Relaxed structures: GeSb2Te4

The amount of I in strained GeSb2Te4 was varied, by putting it in place of one Te atom (next to 3 Ge and 3 Te) in cells of 28 and 7 atoms. In each cell the atoms and the lattice normal to the strained plane relaxed.

GeSb2Te4 (R-3m), under +1.5% of biaxial strain in the (0001) plane (on the ordered crystal's own axes), relaxed in PBEsol (VASP):
{"group": "R-3m", "cell": {"a": 4.309, "c": 38.102}, "sites": [["Ge", "3a", 0, 0, 0], ["Sb", "6c", 0, 0, 0.1417], ["Te", "6c", 0, 0, 0.2919], ["Te", "6c", 0, 0, 0.4296]]}

GeSb2Te4 (R-3m), under +1.5% of biaxial strain in the (0001) plane (on the ordered crystal's own axes), relaxed in LDA (CP2K):
{"group": "R-3m", "cell": {"a": 4.309, "c": 37.938}, "sites": [["Ge", "3a", 0, 0, 0], ["Sb", "6c", 0, 0, 0.142], ["Te", "6c", 0, 0, 0.292], ["Te", "6c", 0, 0, 0.4298]]}

I substituting for Te (next to 3 Ge and 3 Te) in GeSb2Te4 (R-3m), under +1.5% of biaxial strain in the (0001) plane (on the ordered crystal's own axes), 6.25% I, relaxed in PBEsol (VASP):
28
Lattice="8.6188 0 0.0024 -4.3094 7.4641 -0.0022 4.3132 2.4861 12.8214" pbc="T T T"
Ge 4.309 0.107 0.076
Ge 2.268 3.661 0.089
Ge 6.365 3.67 0.079
Te 0.027 2.439 1.599
Te -2.148 6.206 1.597
Te 2.201 6.206 1.599
Te 4.326 2.47 1.657
Te -0.03 4.99 3.551
Te 2.101 1.233 3.775
Te 6.49 1.226 3.788
Te 4.29 5.024 3.773
Sb 2.094 3.766 5.398
Sb 6.502 3.768 5.389
Sb -0.014 7.409 5.387
Sb 4.294 7.471 5.565
Sb 4.29 2.497 7.219
Sb 8.602 2.54 7.379
Sb 2.1 6.203 7.377
Sb 6.487 6.204 7.379
Te 4.299 4.905 8.985
Te 2.096 8.739 8.999
Te 6.516 8.75 8.986
Te 8.596 4.99 9.215
Te 6.491 3.702 11.222
Te 10.812 3.701 11.218
I 4.342 7.44 11.23
Te 8.65 7.441 11.223
Ge 12.913 2.494 12.8

I substituting for Te (next to 3 Ge and 3 Te) in GeSb2Te4 (R-3m), under +1.5% of biaxial strain in the (0001) plane (on the ordered crystal's own axes), 25% I, relaxed in PBEsol (VASP):
7
Lattice="4.3094 0 0 2.1547 3.732 0 -2.1547 -1.244 13.1706" pbc="T T T"
Ge 0 0 0.283
Te 4.309 2.488 1.748
Te 2.155 1.244 3.911
Sb 0 0 5.561
Sb 4.309 2.488 7.404
Te 2.155 1.244 9.017
I 0 0 11.588

I substituting for Te (next to 3 Ge and 3 Te) in GeSb2Te4 (R-3m), under +1.5% of biaxial strain in the (0001) plane (on the ordered crystal's own axes), 25% I, relaxed in LDA (CP2K):
7
Lattice="4.3094 0 0 2.1547 3.732 0 -2.1547 -1.244 13.095" pbc="T T T"
Ge 0 0 0.268
Te 4.309 2.488 1.713
Te 2.155 1.244 3.897
Sb 0 0 5.547
Sb 4.309 2.488 7.37
Te 2.155 1.244 8.99
I 0 0 11.499
